Relaxed structures: WN

In WN, one N atom in 18 was replaced by C, O or P. All runs used one cell of 36 atoms, in which the atoms and the lattice relaxed.

C substituting for N in WN (P-6m2), 1 in 18, relaxed in PBEsol (VASP):
{"group": "R3m", "cell": {"a": 8.56, "c": 17.212}, "sites": [["C", "3a", 0, 0, 0.1109], ["N", "3a", 0, 0, 0.2772], ["N", "3a", 0, 0, 0.4445], ["N", "3a", 0, 0, 0.6119], ["N", "3a", 0, 0, 0.7784], ["N", "3a", 0, 0, 0.9445], ["N", "18c", 0.0002, 0.3327, 0.2777], ["N", "18c", 0.0012, 0.3335, 0.4444], ["W", "9b", 0.2215, 0.1108, 0.3608], ["W", "9b", 0.2216, 0.1108, 0.1937], ["W", "9b", 0.2217, 0.1109, 0.5277], ["W", "9b", 0.222, 0.111, 0.0285], ["W", "9b", 0.2221, 0.4442, 0.528], ["W", "9b", 0.2222, 0.4443, 0.3611]]}

O substituting for N in WN (P-6m2), 1 in 18, relaxed in PBEsol (VASP):
{"group": "R3m", "cell": {"a": 8.54, "c": 17.471}, "sites": [["N", "3a", 0, 0, 0.1073], ["N", "3a", 0, 0, 0.2727], ["N", "3a", 0, 0, 0.4389], ["N", "3a", 0, 0, 0.5999], ["N", "3a", 0, 0, 0.9401], ["N", "18c", 0.0003, 0.3357, 0.6151], ["N", "18c", 0.005, 0.3377, 0.4484], ["O", "3a", 0, 0, 0.7512], ["W", "9b", 0.2175, 0.435, 0.358], ["W", "9b", 0.2202, 0.4405, 0.5323], ["W", "9b", 0.2209, 0.4418, 0.1931], ["W", "9b", 0.221, 0.4419, 0.8615], ["W", "9b", 0.2217, 0.4434, 0.696], ["W", "9b", 0.2218, 0.4436, 0.0286]]}

P substituting for N in WN (P-6m2), 1 in 18, relaxed in PBEsol (VASP):
{"group": "R3m", "cell": {"a": 8.633, "c": 17.34}, "sites": [["N", "3a", 0, 0, 0.2831], ["N", "3a", 0, 0, 0.4455], ["N", "3a", 0, 0, 0.611], ["N", "3a", 0, 0, 0.7772], ["N", "3a", 0, 0, 0.9383], ["N", "18c", 0.0038, 0.3339, 0.2778], ["N", "18c", 0.004, 0.3336, 0.4446], ["P", "3a", 0, 0, 0.1104], ["W", "9b", 0.2139, 0.4278, 0.691], ["W", "9b", 0.2156, 0.4312, 0.8648], ["W", "9b", 0.2202, 0.1101, 0.5281], ["W", "9b", 0.221, 0.4421, 0.3611], ["W", "9b", 0.2213, 0.4426, 0.527], ["W", "9b", 0.2222, 0.4444, 0.028]]}
